InGa3TlSb5 (R3m)

InGa3TlSb5 was derived from InGa3AlSb5 (R3m; itself made from InGa4Sb5 by substitution) by replacing Al by Tl.

Method
We optimised the atoms and lattice with plane-wave r2SCAN in our DFT code, keeping the symmetry. For comparison we relaxed it with PBEsol (our DFT code) and the machine-learned potential PET-OMat-S.

Computing times, on virtual CPUs of a shared AMD EPYC server
Method | k-points | One run
r2SCAN (our DFT code) | 8×8×8 | 2.3 min on 2 CPUs
r2SCAN (VASP) | 8×8×8 | not given
PBEsol (our DFT code) | 8×8×8 | 2.6 min on 1 CPU
TASK (VASP) | 8×8×8 | not given
r2SCAN+rVV10+SOC (our DFT code) | 8×8×8 | 1.7 min on 6 CPUs
HISS (our DFT code) | 5×5×5 | 53 s on 8 CPUs
HSE06 (our DFT code) | 5×5×5 | 50 s on 8 CPUs
PET-OMat-S | n/a | under 1 s on 1 CPU
One run is the wall time to compute the 10-atom cell from scratch, at fixed geometry with those k-points, plus any analysis of its bands, orbitals and charges, which differs between methods.

Structure
data_InGa3TlSb5
_symmetry_space_group_name_H-M 'R3m'
_symmetry_Int_Tables_number 160
_cell_length_a 4.473
_cell_length_b 4.473
_cell_length_c 55.004
_cell_angle_alpha 90
_cell_angle_beta 90
_cell_angle_gamma 120
loop_
_atom_site_label
_atom_site_fract_x
_atom_site_fract_y
_atom_site_fract_z
Tl1 0 0 0.5987
Ga1 0 0 0.0007
Ga2 0 0 0.1981
Ga3 0 0 0.8012
In1 0 0 0.4007
Sb1 0 0 0.9525
Sb2 0 0 0.5465
Sb3 0 0 0.1496
Sb4 0 0 0.753
Sb5 0 0 0.3491

Tl has 4 Sb at 2.82 to 2.87 Å; In has 4 Sb at 2.78 to 2.83 Å; Ga has 4 Sb at 2.65 to 2.71 Å.

Stability
At 0 K, PET-OMat-S finds a vibration that is very soft or unstable.

Properties
Method | Formation energy (eV/atom) | Volume per atom (Å³) | Bulk modulus (GPa)
r2SCAN | −0.140 | 31.76 | n/a
PBEsol | −0.027 | 31.32 | n/a
PET-OMat-S | −0.055 | 33.11 | 39

It has no band gap in r2SCAN.